Relaxed structures: LaYO3

In LaYO3, every Y atom was replaced by Sc or Lu. Each began in the structure of LaYO3, and the atoms and the lattice relaxed within its symmetry.

LaYO3 (P-6m2), relaxed in r2SCAN (VASP):
{"group": "P-6m2", "cell": {"a": 6.154, "c": 3.148}, "sites": [["La", "1d", "1/3", "2/3", 0.5], ["O", "3j", 0.1591, 0.3182, 0], ["Y", "1b", 0, 0, 0.5]]}

LaScO3 (P-6m2), relaxed in r2SCAN (VASP):
{"group": "P-6m2", "cell": {"a": 5.98, "c": 3.016}, "sites": [["La", "1d", "1/3", "2/3", 0.5], ["O", "3j", 0.1519, 0.3038, 0], ["Sc", "1b", 0, 0, 0.5]]}

LaScO3 (P-6m2), relaxed in PBE0 (VASP):
{"group": "P-6m2", "cell": {"a": 5.964, "c": 3.007}, "sites": [["La", "1d", "1/3", "2/3", 0.5], ["O", "3j", 0.1521, 0.3042, 0], ["Sc", "1b", 0, 0, 0.5]]}

LaLuO3 (P-6m2), relaxed in r2SCAN (VASP):
{"group": "P-6m2", "cell": {"a": 6.103, "c": 3.106}, "sites": [["La", "1d", "1/3", "2/3", 0.5], ["Lu", "1b", 0, 0, 0.5], ["O", "3j", 0.1569, 0.3139, 0]]}

LaScO3 (P-6m2), held on the lattice of LaYO3, relaxed in r2SCAN (VASP):
{"group": "P-6m2", "cell": {"a": 6.154, "c": 3.148}, "sites": [["La", "1d", "1/3", "2/3", 0.5], ["O", "3j", 0.1528, 0.3055, 0], ["Sc", "1b", 0, 0, 0.5]]}

LaScO3 (P-6m2), held on the lattice of LaYO3, relaxed in PBE0 (VASP):
{"group": "P-6m2", "cell": {"a": 6.138, "c": 3.137}, "sites": [["La", "1d", "1/3", "2/3", 0.5], ["O", "3j", 0.1529, 0.3059, 0], ["Sc", "1b", 0, 0, 0.5]]}

LaScO3 (P-6m2), held on the lattice of LaYO3, relaxed in HSE06 (VASP):
{"group": "P-6m2", "cell": {"a": 6.136, "c": 3.136}, "sites": [["La", "1d", "1/3", "2/3", 0.5], ["O", "3j", 0.153, 0.306, 0], ["Sc", "1b", 0, 0, 0.5]]}
